Relaxed structures: CdGeP2

A uniaxial stress strained CdGeP2 along [001]. Positive strain is tensile. The atoms and the rest of the lattice relaxed, so that the only stress is the imposed one.

CdGeP2 (I-42d), relaxed in optB88-vdW (CP2K):
{"group": "I-42d", "cell": {"a": 5.846, "c": 11.0}, "sites": [["Cd", "4a", 0, 0, 0], ["Ge", "4b", 0, 0, 0.5], ["P", "8d", 0.2172, 0.75, 0.625]]}

CdGeP2 (I-42d), -0.5% uniaxial strain along [001], relaxed in HSE06 (our DFT code):
{"group": "I-42d", "cell": {"a": 5.772, "c": 10.785}, "sites": [["Cd", "4a", 0, 0, 0], ["Ge", "4b", 0, 0, 0.5], ["P", "8d", 0.2159, 0.75, 0.625]]}

CdGeP2 (I-42d), -0.5% uniaxial strain along [001], relaxed in PBEsol (our DFT code):
{"group": "I-42d", "cell": {"a": 5.723, "c": 10.788}, "sites": [["Cd", "4a", 0, 0, 0], ["Ge", "4b", 0, 0, 0.5], ["P", "8d", 0.2202, 0.75, 0.625]]}

CdGeP2 (I-42d), -0.5% uniaxial strain along [001], relaxed in r2SCAN (our DFT code):
{"group": "I-42d", "cell": {"a": 5.77, "c": 10.777}, "sites": [["Cd", "4a", 0, 0, 0], ["Ge", "4b", 0, 0, 0.5], ["P", "8d", 0.2164, 0.75, 0.625]]}

CdGeP2 (I-42d), -0.5% uniaxial strain along [001], relaxed in optB88-vdW (CP2K):
{"group": "I-42d", "cell": {"a": 5.856, "c": 10.945}, "sites": [["Cd", "4a", 0, 0, 0], ["Ge", "4b", 0, 0, 0.5], ["P", "8d", 0.2171, 0.75, 0.625]]}

CdGeP2 (I-42d), -1% uniaxial strain along [001], relaxed in HSE06 (our DFT code):
{"group": "I-42d", "cell": {"a": 5.782, "c": 10.731}, "sites": [["Cd", "4a", 0, 0, 0], ["Ge", "4b", 0, 0, 0.5], ["P", "8d", 0.2157, 0.75, 0.625]]}

CdGeP2 (I-42d), -1% uniaxial strain along [001], relaxed in PBEsol (our DFT code):
{"group": "I-42d", "cell": {"a": 5.733, "c": 10.734}, "sites": [["Cd", "4a", 0, 0, 0], ["Ge", "4b", 0, 0, 0.5], ["P", "8d", 0.22, 0.75, 0.625]]}

CdGeP2 (I-42d), -1% uniaxial strain along [001], relaxed in r2SCAN (our DFT code):
{"group": "I-42d", "cell": {"a": 5.78, "c": 10.723}, "sites": [["Cd", "4a", 0, 0, 0], ["Ge", "4b", 0, 0, 0.5], ["P", "8d", 0.2162, 0.75, 0.625]]}

CdGeP2 (I-42d), -1% uniaxial strain along [001], relaxed in optB88-vdW (CP2K):
{"group": "I-42d", "cell": {"a": 5.866, "c": 10.89}, "sites": [["Cd", "4a", 0, 0, 0], ["Ge", "4b", 0, 0, 0.5], ["P", "8d", 0.2169, 0.75, 0.625]]}

CdGeP2 (I-42d), -1.5% uniaxial strain along [001], relaxed in HSE06 (our DFT code):
{"group": "I-42d", "cell": {"a": 5.793, "c": 10.676}, "sites": [["Cd", "4a", 0, 0, 0], ["Ge", "4b", 0, 0, 0.5], ["P", "8d", 0.2156, 0.75, 0.625]]}

CdGeP2 (I-42d), -1.5% uniaxial strain along [001], relaxed in PBEsol (our DFT code):
{"group": "I-42d", "cell": {"a": 5.744, "c": 10.68}, "sites": [["Cd", "4a", 0, 0, 0], ["Ge", "4b", 0, 0, 0.5], ["P", "8d", 0.2199, 0.75, 0.625]]}

CdGeP2 (I-42d), -1.5% uniaxial strain along [001], relaxed in r2SCAN (our DFT code):
{"group": "I-42d", "cell": {"a": 5.791, "c": 10.669}, "sites": [["Cd", "4a", 0, 0, 0], ["Ge", "4b", 0, 0, 0.5], ["P", "8d", 0.2161, 0.75, 0.625]]}

CdGeP2 (I-42d), -1.5% uniaxial strain along [001], relaxed in optB88-vdW (CP2K):
{"group": "I-42d", "cell": {"a": 5.877, "c": 10.835}, "sites": [["Cd", "4a", 0, 0, 0], ["Ge", "4b", 0, 0, 0.5], ["P", "8d", 0.2168, 0.75, 0.625]]}

CdGeP2 (I-42d), -1.5% uniaxial strain along [001], other dimensions held, relaxed in HSE06 (our DFT code):
{"group": "I-42d", "cell": {"a": 5.762, "c": 10.676}, "sites": [["Cd", "4a", 0, 0, 0], ["Ge", "4b", 0, 0, 0.5], ["P", "8d", 0.216, 0.75, 0.625]]}

CdGeP2 (I-42d), -1.5% uniaxial strain along [001], other dimensions held, relaxed in PBEsol (our DFT code):
{"group": "I-42d", "cell": {"a": 5.713, "c": 10.68}, "sites": [["Cd", "4a", 0, 0, 0], ["Ge", "4b", 0, 0, 0.5], ["P", "8d", 0.2202, 0.75, 0.625]]}

CdGeP2 (I-42d), -1.5% uniaxial strain along [001], other dimensions held, relaxed in r2SCAN (our DFT code):
{"group": "I-42d", "cell": {"a": 5.76, "c": 10.669}, "sites": [["Cd", "4a", 0, 0, 0], ["Ge", "4b", 0, 0, 0.5], ["P", "8d", 0.2165, 0.75, 0.625]]}

CdGeP2 (I-42d), -1.5% uniaxial strain along [001], other dimensions held, relaxed in optB88-vdW (CP2K):
{"group": "I-42d", "cell": {"a": 5.845, "c": 10.835}, "sites": [["Cd", "4a", 0, 0, 0], ["Ge", "4b", 0, 0, 0.5], ["P", "8d", 0.217, 0.75, 0.625]]}
